Relaxed structures: NaYIn2Br6

Shear strain was applied to NaYIn2Br6 between [0001] and [11-20]. The strain is the decrease of the right angle between them, in hundredths of a radian. Only the atoms relaxed in the strained cells.

NaYIn2Br6 (R3), relaxed in r2SCAN+rVV10+SOC (our DFT code):
{"group": "R3", "cell": {"a": 7.84, "c": 18.696}, "sites": [["Br", "9b", 0.0003, 0.4179, 0.7553], ["Br", "9b", 0.0243, 0.6031, 0.2577], ["In", "3a", 0, 0, 0.2176], ["In", "3a", 0, 0, 0.7238], ["Na", "3a", 0, 0, 0.9953], ["Y", "3a", 0, 0, 0.4999]]}

NaYIn2Br6 (R3), relaxed in HISS (our DFT code):
{"group": "R3", "cell": {"a": 7.886, "c": 19.546}, "sites": [["Br", "9b", 0.0272, 0.6019, 0.2572], ["Br", "9b", 0.0879, 0.3352, 0.0928], ["In", "3a", 0, 0, 0.2116], ["In", "3a", 0, 0, 0.7153], ["Na", "3a", 0, 0, 0.9968], ["Y", "3a", 0, 0, 0.5019]]}

NaYIn2Br6 (R3), relaxed in LDA (SIESTA):
{"group": "R3", "cell": {"a": 7.763, "c": 17.634}, "sites": [["Br", "9b", 0.0345, 0.6199, 0.2611], ["Br", "9b", 0.0786, 0.3334, 0.0854], ["In", "3a", 0, 0, 0.2173], ["In", "3a", 0, 0, 0.7327], ["Na", "3a", 0, 0, 0.9884], ["Y", "3a", 0, 0, 0.4977]]}

NaYIn2Br6 (R3), +1.8% shear strain between [0001] and [11-20], relaxed in r2SCAN (our DFT code):
10
Lattice="-6.3928 3.884 2.276 -6.4281 -0.0582 -4.552 -6.4634 -4.0003 2.276" pbc="T T T"
Br -8.215 0.554 -2.286
Br -11.393 -1.584 -1.646
Br -11.415 2.063 -0.427
Na -19.222 -0.168 0.004
In -13.832 -0.117 -0.011
Y -9.667 -0.088 0.001
In -4.115 -0.028 0.009
Br -8.199 -2.371 0.59
Br -8.156 1.57 1.65
Br -11.377 -0.787 2.117

NaYIn2Br6 (R3), +1.8% shear strain between [0001] and [11-20], relaxed in PBEsol (our DFT code):
10
Lattice="-6.3487 3.8364 2.2481 -6.3837 -0.0575 -4.4963 -6.4188 -3.9513 2.2481" pbc="T T T"
Br -8.169 0.619 -2.246
Br -11.329 -1.495 -1.692
Br -11.358 2.058 -0.33
Na -19.074 -0.163 0.005
In -13.702 -0.121 -0.008
Y -9.611 -0.086 0
In -4.006 -0.033 0.004
Br -8.164 -2.371 0.526
Br -8.119 1.513 1.686
Br -11.328 -0.863 2.056

NaYIn2Br6 (R3), +1.8% shear strain between [0001] and [11-20], relaxed in r2SCAN+rVV10+SOC (our DFT code):
10
Lattice="-6.1978 3.8621 2.2631 -6.232 -0.0578 -4.5263 -6.2662 -3.9777 2.2631" pbc="T T T"
Br -7.927 0.582 -2.286
Br -11.048 -1.575 -1.655
Br -11.08 2.06 -0.4
Na -18.609 -0.17 0.007
In -13.534 -0.111 -0.019
Y -9.345 -0.089 0
In -4.073 -0.027 0.017
Br -7.889 -2.369 0.562
Br -7.847 1.556 1.654
Br -11.017 -0.807 2.12

NaYIn2Br6 (R3), +1.8% shear strain between [0001] and [11-20], relaxed in HISS (our DFT code):
10
Lattice="-6.4818 3.8854 2.2768 -6.5176 -0.0582 -4.5537 -6.5534 -4.0018 2.2768" pbc="T T T"
Br -8.352 0.554 -2.274
Br -11.541 -1.571 -1.644
Br -11.565 2.053 -0.425
Na -19.489 -0.163 0.002
In -13.98 -0.116 -0.006
Y -9.814 -0.088 0
In -4.134 -0.032 0.008
Br -8.344 -2.366 0.586
Br -8.307 1.562 1.653
Br -11.534 -0.787 2.1

NaYIn2Br6 (R3), +1.8% shear strain between [0001] and [11-20], relaxed in HSE06 (VASP):
10
Lattice="-6.5415 3.8964 2.2833 -6.5776 -0.0584 -4.5665 -6.6137 -4.0131 2.2833" pbc="T T T"
Br -8.439 0.557 -2.27
Br -11.637 -1.579 -1.649
Br -11.66 2.061 -0.43
Na -19.68 -0.163 0.001
In -14.09 -0.114 -0.007
Y -9.911 -0.089 0
In -4.173 -0.033 0.011
Br -8.429 -2.365 0.58
Br -8.395 1.556 1.655
Br -11.63 -0.789 2.109

NaYIn2Br6 (R3), +1.8% shear strain between [0001] and [11-20], relaxed in LDA (SIESTA):
10
Lattice="-5.8431 3.8248 2.2413 -5.8754 -0.0573 -4.4826 -5.9076 -3.9393 2.2413" pbc="T T T"
Br -7.412 0.634 -2.255
Br -10.465 -1.46 -1.691
Br -10.506 2.028 -0.28
Na -17.42 -0.172 0.012
In -12.917 -0.111 -0.015
Y -8.772 -0.087 -0.001
In -3.833 -0.031 0.007
Br -7.389 -2.37 0.527
Br -7.338 1.516 1.675
Br -10.458 -0.887 2.021

NaYIn2Br6 (R3), +3.6% shear strain between [0001] and [11-20], relaxed in r2SCAN (our DFT code):
10
Lattice="-6.3576 3.8258 2.276 -6.4281 -0.1163 -4.552 -6.4987 -4.0585 2.276" pbc="T T T"
Br -8.245 0.488 -2.302
Br -11.389 -1.694 -1.64
Br -11.441 1.951 -0.402
Na -19.217 -0.334 0.008
In -13.835 -0.229 -0.023
Y -9.666 -0.177 0.001
In -4.119 -0.06 0.024
Br -8.2 -2.457 0.578
Br -8.126 1.487 1.622
Br -11.352 -0.885 2.133

NaYIn2Br6 (R3), +3.6% shear strain between [0001] and [11-20], relaxed in PBEsol (our DFT code):
10
Lattice="-6.3136 3.779 2.2481 -6.3837 -0.1149 -4.4963 -6.4538 -4.0088 2.2481" pbc="T T T"
Br -8.189 0.554 -2.254
Br -11.319 -1.602 -1.691
Br -11.378 1.953 -0.305
Na -19.068 -0.325 0.011
In -13.702 -0.243 -0.016
Y -9.611 -0.171 0
In -4.007 -0.067 0.006
Br -8.179 -2.463 0.524
Br -8.09 1.428 1.662
Br -11.317 -0.952 2.064

NaYIn2Br6 (R3), +3.6% shear strain between [0001] and [11-20], relaxed in r2SCAN+rVV10+SOC (our DFT code):
10
Lattice="-6.1636 3.8042 2.2631 -6.232 -0.1157 -4.5263 -6.3005 -4.0356 2.2631" pbc="T T T"
Br -7.971 0.518 -2.309
Br -11.05 -1.689 -1.64
Br -11.114 1.943 -0.365
Na -18.607 -0.34 0.015
In -13.541 -0.22 -0.047
Y -9.345 -0.178 0.002
In -4.08 -0.056 0.036
Br -7.886 -2.454 0.543
Br -7.805 1.476 1.613
Br -10.971 -0.901 2.152

NaYIn2Br6 (R3), +3.6% shear strain between [0001] and [11-20], relaxed in HISS (our DFT code):
10
Lattice="-6.446 3.8272 2.2768 -6.5176 -0.1164 -4.5537 -6.5892 -4.06 2.2768" pbc="T T T"
Br -8.373 0.485 -2.283
Br -11.534 -1.677 -1.641
Br -11.585 1.947 -0.403
Na -19.482 -0.326 0.006
In -13.983 -0.234 -0.015
Y -9.813 -0.176 0.001
In -4.136 -0.063 0.016
Br -8.352 -2.457 0.58
Br -8.281 1.474 1.632
Br -11.52 -0.884 2.109

NaYIn2Br6 (R3), +3.6% shear strain between [0001] and [11-20], relaxed in HSE06 (VASP):
10
Lattice="-6.5054 3.838 2.2833 -6.5776 -0.1167 -4.5665 -6.6498 -4.0714 2.2833" pbc="T T T"
Na -13.169 -4.164 -2.278
Br -8.458 0.486 -2.279
Br -11.632 -1.685 -1.646
Br -11.678 1.957 -0.411
In -14.09 -0.235 -0.013
Y -9.911 -0.177 0
In -4.173 -0.066 0.015
Br -8.438 -2.457 0.577
Br -8.371 1.467 1.635
Br -11.62 -0.882 2.117

NaYIn2Br6 (R3), +3.6% shear strain between [0001] and [11-20], relaxed in LDA (SIESTA):
10
Lattice="-5.8108 3.7675 2.2413 -5.8754 -0.1146 -4.4826 -5.9399 -3.9966 2.2413" pbc="T T T"
Br -7.447 0.582 -2.27
Br -10.454 -1.578 -1.686
Br -10.534 1.916 -0.248
Na -17.418 -0.343 0.026
In -12.919 -0.224 -0.032
Y -8.772 -0.175 -0.002
In -3.836 -0.062 0.012
Br -7.399 -2.459 0.526
Br -7.298 1.435 1.636
Br -10.434 -0.974 2.038

NaYIn2Br6 (R3), +5.4% shear strain between [0001] and [11-20], relaxed in r2SCAN (our DFT code):
10
Lattice="-6.3223 3.7676 2.276 -6.4281 -0.1745 -4.552 -6.534 -4.1166 2.276" pbc="T T T"
Na -12.888 -4.267 -2.261
Br -8.275 0.42 -2.317
Br -11.384 -1.803 -1.634
Br -11.466 1.839 -0.376
In -13.84 -0.343 -0.039
Y -9.665 -0.266 0.003
In -4.126 -0.092 0.037
Br -8.201 -2.544 0.565
Br -8.097 1.402 1.596
Br -11.326 -0.982 2.151

NaYIn2Br6 (R3), +5.4% shear strain between [0001] and [11-20], relaxed in PBEsol (our DFT code):
10
Lattice="-6.2786 3.7215 2.2481 -6.3837 -0.1724 -4.4963 -6.4889 -4.0662 2.2481" pbc="T T T"
Br -8.211 0.491 -2.262
Na -12.779 -4.207 -2.229
Br -11.31 -1.707 -1.691
Br -11.398 1.849 -0.28
In -13.703 -0.366 -0.025
Y -9.61 -0.257 0
In -4.007 -0.1 0.008
Br -8.194 -2.554 0.521
Br -8.062 1.342 1.639
Br -11.307 -1.043 2.071

NaYIn2Br6 (R3), +5.4% shear strain between [0001] and [11-20], relaxed in r2SCAN+rVV10+SOC (our DFT code):
10
Lattice="-6.1294 3.7464 2.2631 -6.232 -0.1735 -4.5263 -6.3347 -4.0934 2.2631" pbc="T T T"
Br -8.028 0.444 -2.338
Br -11.065 -1.805 -1.605
Br -11.153 1.814 -0.324
In -13.589 -0.317 -0.124
Na -18.61 -0.511 0.03
Y -9.344 -0.273 0.009
In -4.116 -0.069 0.066
Br -7.868 -2.543 0.502
Br -7.737 1.393 1.548
Br -10.858 -0.984 2.236

NaYIn2Br6 (R3), +5.4% shear strain between [0001] and [11-20], relaxed in HISS (our DFT code):
10
Lattice="-6.4103 3.7691 2.2768 -6.5176 -0.1746 -4.5537 -6.6249 -4.1182 2.2768" pbc="T T T"
Na -13.061 -4.255 -2.265
Br -8.394 0.413 -2.293
Br -11.528 -1.781 -1.64
Br -11.604 1.841 -0.381
In -13.984 -0.35 -0.023
Y -9.813 -0.265 0.001
In -4.137 -0.095 0.022
Br -8.364 -2.55 0.575
Br -8.256 1.383 1.611
Br -11.509 -0.979 2.117

NaYIn2Br6 (R3), +5.4% shear strain between [0001] and [11-20], relaxed in HSE06 (VASP):
10
Lattice="-6.4693 3.7797 2.2833 -6.5776 -0.1751 -4.5665 -6.686 -4.1298 2.2833" pbc="T T T"
Na -13.192 -4.265 -2.273
Br -8.477 0.415 -2.288
Br -11.626 -1.789 -1.645
Br -11.696 1.852 -0.39
In -14.092 -0.354 -0.019
Y -9.911 -0.265 0
In -4.174 -0.1 0.02
Br -8.449 -2.549 0.572
Br -8.349 1.377 1.616
Br -11.61 -0.978 2.124

NaYIn2Br6 (R3), +5.4% shear strain between [0001] and [11-20], relaxed in LDA (SIESTA):
10
Lattice="-5.7786 3.7102 2.2413 -5.8754 -0.1718 -4.4826 -5.9721 -4.0539 2.2413" pbc="T T T"
Br -7.484 0.531 -2.284
Br -10.444 -1.693 -1.682
Br -10.56 1.805 -0.215
In -12.923 -0.339 -0.053
Na -17.416 -0.513 0.042
Y -8.77 -0.263 -0.003
In -3.842 -0.093 0.015
Br -7.411 -2.55 0.52
Br -7.257 1.352 1.599
Br -10.403 -1.062 2.06
